Relaxed structures: Hf2Se3Te

The Se and Te atoms of Hf2Se3Te were arranged in different patterns on the sites that they share. All patterns used one cell of 12 atoms with 8 of these sites, and the atoms and the lattice relaxed.

Hf2Se3Te (P3m1), P3m1 order with 25% unlike pairs, relaxed in PBE+D3(BJ) (VASP):
{"group": "P3m1", "cell": {"a": 3.744, "c": 12.488}, "sites": [["Hf", "1c", "2/3", "1/3", 0.0145], ["Hf", "1c", "2/3", "1/3", 0.4954], ["Se", "1a", 0, 0, 0.3695], ["Se", "1b", "1/3", "2/3", 0.1367], ["Se", "1b", "1/3", "2/3", 0.6215], ["Te", "1a", 0, 0, 0.8624]]}

Hf2Se3Te (P-3m1), P-3m1 order with 25% unlike pairs, relaxed in PBE+D3(BJ) (VASP):
{"group": "P-3m1", "cell": {"a": 3.745, "c": 24.972}, "sites": [["Hf", "2c", 0, 0, 0.1193], ["Hf", "2c", 0, 0, 0.3788], ["Se", "2d", "1/3", "2/3", 0.4416], ["Se", "2d", "1/3", "2/3", 0.6844], ["Se", "2d", "1/3", "2/3", 0.9419], ["Te", "2d", "1/3", "2/3", 0.1952]]}

Hf2Se3Te (P-3m1), P3m1 order with 12% unlike pairs, relaxed in PBE+D3(BJ) (VASP):
{"group": "P-3m1", "cell": {"a": 3.745, "c": 24.928}, "sites": [["Hf", "1a", 0, 0, 0], ["Hf", "1b", 0, 0, 0.5], ["Hf", "2c", 0, 0, 0.2429], ["Se", "2d", "1/3", "2/3", 0.0631], ["Se", "2d", "1/3", "2/3", 0.3062], ["Se", "2d", "1/3", "2/3", 0.82], ["Te", "2d", "1/3", "2/3", 0.5745]]}

Hf2Se3Te (P-3m1), P-3m1 order with 12% unlike pairs, relaxed in PBE+D3(BJ) (VASP):
{"group": "P-3m1", "cell": {"a": 3.749, "c": 24.943}, "sites": [["Hf", "2c", 0, 0, 0.1213], ["Hf", "2c", 0, 0, 0.3621], ["Se", "2d", "1/3", "2/3", 0.1844], ["Se", "2d", "1/3", "2/3", 0.699], ["Se", "2d", "1/3", "2/3", 0.9415], ["Te", "2d", "1/3", "2/3", 0.438]]}
